MgGeSn2O4 (P4mm)

MgGeSn2O4 was modelled from MgCdSn2O4 (P4mm; itself made from SnO by substitution) by replacing Cd by Ge.

r2SCAN+rVV10: meta-GGA DFT (our DFT code), gave the structure
HSE06: hybrid DFT (VASP), at the r2SCAN+rVV10 geometry
rVV10: plane-wave DFT (our DFT code), relaxed for itself

Computing times, on virtual CPUs of a shared Intel Xeon (Granite Rapids) server
Method | k-points | One run
r2SCAN+rVV10 (our DFT code) | 9×9×4 | 2.6 min on 1 CPU
r2SCAN+rVV10 (VASP) | 9×9×4 | not given
rVV10 (our DFT code) | 9×9×4 | 1.8 min on 1 CPU
LAK (VASP) | 9×9×4 | not given
HSE06 (VASP) | 5×5×2 | not given
One run is the wall time to compute the 8-atom cell from scratch, at fixed geometry with those k-points, plus any analysis of its bands, orbitals and charges, which differs between methods.

A machine-learned potential finds that this structure, once disturbed, distorts and gains at least 49 meV per atom.

data_MgGeSn2O4
_symmetry_space_group_name_H-M 'P4mm'
_symmetry_Int_Tables_number 99
_cell_length_a 3.766
_cell_length_b 3.766
_cell_length_c 9.378
_cell_angle_alpha 90
_cell_angle_beta 90
_cell_angle_gamma 90
loop_
_atom_site_label
_atom_site_fract_x
_atom_site_fract_y
_atom_site_fract_z
O1 0 0.5 0.0013
O2 0 0.5 0.4811
Mg1 0.5 0.5 0.9451
Ge1 0.5 0.5 0.3723
Sn1 0 0 0.118
Sn2 0 0 0.5997

Mg has 4 O at 1.96 Å; Sn has 4 O at 2.18 to 2.19 Å; Ge has 4 O at 2.14 Å.

Property | Method and value
Band gap (eV) | r2SCAN+rVV10 gives 1.68, HSE06 gives 2.23, rVV10 gives 1.57
Formation energy (eV/atom) | r2SCAN+rVV10 gives −1.578, rVV10 gives −1.603
Volume per atom (Å³) | r2SCAN+rVV10 gives 16.62, rVV10 gives 17.54
Harmonic-mean electron mass (m_e) | rVV10 gives 0.414
Harmonic-mean hole mass (m_e) | r2SCAN+rVV10 gives 1.07, rVV10 gives 1.26

In r2SCAN+rVV10 the gap is indirect; the valence edge is mainly O p, Ge s and Sn s; the conduction edge is mainly Sn p and O p. LAK in the program VASP disagrees on the harmonic-mean electron mass, giving 1.045 m_e.